Relaxed structures: NbReSi4

Films of NbReSi4 with (100) faces were cut to different thicknesses. Each has the bulk's composition, and bare surfaces. Indices refer to the conventional cell of the ordered crystal (C2/m). On the tetragonal axes of the simpler crystal in which Nb and Re aren't told apart, (100) is of the type {001}. The in-plane lattice was held at the bulk's, and all atoms relaxed.

The (100) surface of NbReSi4 (C2/m), 15.9 Å film, relaxed in PBE (GPAW):
24
Lattice="3.2308 0 0 0 6.5091 0 0 0 27.5332" pbc="T T F"
Si 0 3.708 6.352
Si 0 6.114 6.396
Nb 1.615 1.648 7.613
Re 1.615 4.878 8.054
Si 0 0.041 9.086
Si 0 3.227 9.08
Si 1.615 1.637 10.4
Si 1.615 4.863 10.51
Nb 0 0.034 11.783
Re 0 3.237 11.786
Si 1.615 1.641 13.101
Si 1.615 4.867 13.098
Si 0 0.044 14.435
Si 0 3.269 14.432
Re 1.615 1.674 15.748
Nb 1.615 4.877 15.75
Si 0 0.047 17.023
Si 0 3.273 17.133
Si 1.615 4.869 18.447
Si 1.615 1.684 18.453
Re 0 0.032 19.48
Nb 0 3.262 19.921
Si 1.615 5.305 21.137
Si 1.615 1.202 21.181
